Relaxed structures: ScPtSn

Films of ScPtSn with (110) faces were cut to different thicknesses. Each has the bulk's composition, and bare surfaces. The in-plane lattice was held at the bulk's, and all atoms relaxed.

ScPtSn (F-43m), relaxed in r2SCAN (VASP):
{"group": "F-43m", "cell": {"a": 6.385}, "sites": [["Pt", "4c", 0.25, 0.25, 0.25], ["Sc", "4a", 0, 0, 0], ["Sn", "4b", 0, 0, 0.5]]}

ScPtSn (F-43m), relaxed in PBEsol (VASP):
{"group": "F-43m", "cell": {"a": 6.34}, "sites": [["Pt", "4c", 0.25, 0.25, 0.25], ["Sc", "4a", 0, 0, 0], ["Sn", "4b", 0, 0, 0.5]]}

ScPtSn (F-43m), relaxed in BEEF-vdW (VASP):
{"group": "F-43m", "cell": {"a": 6.452}, "sites": [["Pt", "4c", 0.25, 0.25, 0.25], ["Sc", "4a", 0, 0, 0], ["Sn", "4b", 0, 0, 0.5]]}

The (110) surface of ScPtSn (F-43m), 4.5 Å film, relaxed in r2SCAN (VASP):
6
Lattice="6.3857 0 0 0 4.5153 0 0 0 15.2396" pbc="T T F"
Sn 6.356 2.258 6.382
Sc 3.215 2.258 6.636
Pt 4.796 0 6.673
Sc 0.022 0 8.604
Pt 1.603 2.258 8.566
Sn 3.164 0 8.858

The (110) surface of ScPtSn (F-43m), 4.5 Å film, relaxed in PBEsol (VASP):
6
Lattice="6.3401 0 0 0 4.4831 0 0 0 15.2396" pbc="T T F"
Sn 6.31 2.242 6.392
Sc 3.193 2.242 6.641
Pt 4.762 0 6.673
Sc 0.023 0 8.599
Pt 1.592 2.242 8.567
Sn 3.14 0 8.848

The (110) surface of ScPtSn (F-43m), 4.5 Å film, relaxed in BEEF-vdW (VASP):
6
Lattice="6.4515 0 0 0 4.5619 0 0 0 15.2396" pbc="T T F"
Sn 0.021 2.281 6.275
Pt 4.809 0 6.623
Sc 3.235 2.281 6.687
Sc 0.009 0 8.553
Pt 1.583 2.281 8.617
Sn 3.246 0 8.965

The (110) surface of ScPtSn (F-43m), 6.7 Å film, relaxed in r2SCAN (VASP):
9
Lattice="6.3857 0 0 0 4.5153 0 0 0 17.4793" pbc="T T F"
Sn 6.351 2.258 6.388
Pt 4.83 0 6.636
Sc 3.217 2.258 6.589
Sn 3.137 0 8.74
Sc 6.361 0 8.74
Pt 1.616 2.258 8.74
Pt 4.83 0 10.844
Sc 3.217 2.258 10.891
Sn 6.351 2.258 11.091

The (110) surface of ScPtSn (F-43m), 6.7 Å film, relaxed in PBEsol (VASP):
9
Lattice="6.3401 0 0 0 4.4831 0 0 0 17.4793" pbc="T T F"
Sn 6.31 2.242 6.416
Pt 4.792 0 6.64
Sc 3.195 2.242 6.597
Sn 3.117 0 8.74
Sc 6.313 0 8.74
Pt 1.602 2.242 8.74
Pt 4.792 0 10.839
Sc 3.195 2.242 10.882
Sn 6.31 2.242 11.063

The (110) surface of ScPtSn (F-43m), 6.7 Å film, relaxed in BEEF-vdW (VASP):
9
Lattice="6.4515 0 0 0 4.5619 0 0 0 17.4793" pbc="T T F"
Sn 0.02 2.281 6.289
Pt 4.867 0 6.594
Sc 3.264 2.281 6.595
Sn 3.141 0 8.74
Sc 6.377 0 8.74
Pt 1.598 2.281 8.74
Pt 4.867 0 10.885
Sc 3.264 2.281 10.884
Sn 0.02 2.281 11.191

The (110) surface of ScPtSn (F-43m), 9.0 Å film, relaxed in r2SCAN (VASP):
12
Lattice="6.3857 0 0 0 4.5153 0 0 0 19.7189" pbc="T T F"
Sn 6.318 2.258 6.445
Pt 4.85 0 6.638
Sc 3.256 2.258 6.61
Pt 1.584 2.258 8.678
Sn 3.165 0 8.775
Sc 6.369 0 8.759
Sn 6.358 2.258 10.944
Pt 4.777 0 11.041
Sc 3.176 2.258 10.96
Sc 0.063 0 13.109
Pt 1.657 2.258 13.081
Sn 3.125 0 13.274

The (110) surface of ScPtSn (F-43m), 9.0 Å film, relaxed in PBEsol (VASP):
12
Lattice="6.3401 0 0 0 4.4831 0 0 0 19.7189" pbc="T T F"
Sn 6.277 2.242 6.474
Sc 3.232 2.242 6.624
Pt 4.809 0 6.656
Pt 1.576 2.242 8.683
Sn 3.143 0 8.786
Sc 6.324 0 8.764
Sn 6.313 2.242 10.933
Pt 4.746 0 11.036
Sc 3.154 2.242 10.955
Sc 0.062 0 13.095
Pt 1.639 2.242 13.063
Sn 3.107 0 13.245

The (110) surface of ScPtSn (F-43m), 9.0 Å film, relaxed in BEEF-vdW (VASP):
12
Lattice="6.4515 0 0 0 4.5619 0 0 0 19.7189" pbc="T T F"
Sn 6.437 2.281 6.334
Pt 4.886 0 6.591
Sc 3.297 2.281 6.598
Sc 6.417 0 8.734
Pt 1.585 2.281 8.664
Sn 3.184 0 8.774
Sn 6.409 2.281 10.945
Sc 3.191 2.281 10.985
Pt 4.811 0 11.055
Sc 0.071 0 13.121
Pt 1.66 2.281 13.128
Sn 3.211 0 13.385

The (110) surface of ScPtSn (F-43m), 11.2 Å film, relaxed in r2SCAN (VASP):
15
Lattice="6.3857 0 0 0 4.5153 0 0 0 21.9586" pbc="T T F"
Sn 6.338 2.258 6.419
Pt 4.857 0 6.611
Sc 3.26 2.258 6.597
Sc 6.375 0 8.745
Pt 1.59 2.258 8.679
Sn 3.172 0 8.76
Pt 4.76 0 10.979
Sc 3.149 2.258 10.979
Sn 6.359 2.258 10.979
Sn 3.172 0 13.198
Sc 6.375 0 13.214
Pt 1.59 2.258 13.279
Pt 4.857 0 15.347
Sc 3.26 2.258 15.362
Sn 6.338 2.258 15.54

The (110) surface of ScPtSn (F-43m), 11.2 Å film, relaxed in PBEsol (VASP):
15
Lattice="6.3401 0 0 0 4.4831 0 0 0 21.9586" pbc="T T F"
Sn 6.295 2.242 6.462
Pt 4.816 0 6.638
Sc 3.236 2.242 6.625
Pt 1.58 2.242 8.697
Sn 3.147 0 8.777
Sc 6.329 0 8.76
Pt 4.731 0 10.979
Sc 3.129 2.242 10.979
Sn 6.319 2.242 10.979
Sn 3.147 0 13.181
Sc 6.329 0 13.199
Pt 1.58 2.242 13.262
Pt 4.816 0 15.321
Sc 3.236 2.242 15.334
Sn 6.295 2.242 15.497

The (110) surface of ScPtSn (F-43m), 11.2 Å film, relaxed in BEEF-vdW (VASP):
15
Lattice="6.4515 0 0 0 4.5619 0 0 0 21.9586" pbc="T T F"
Sn 0.009 2.281 6.293
Pt 4.9 0 6.557
Sc 3.299 2.281 6.577
Sn 3.187 0 8.742
Sc 6.422 0 8.714
Pt 1.594 2.281 8.665
Pt 4.805 0 10.979
Sc 3.178 2.281 10.979
Sn 6.418 2.281 10.979
Sn 3.187 0 13.217
Sc 6.422 0 13.245
Pt 1.594 2.281 13.294
Pt 4.9 0 15.401
Sc 3.299 2.281 15.382
Sn 0.009 2.281 15.665
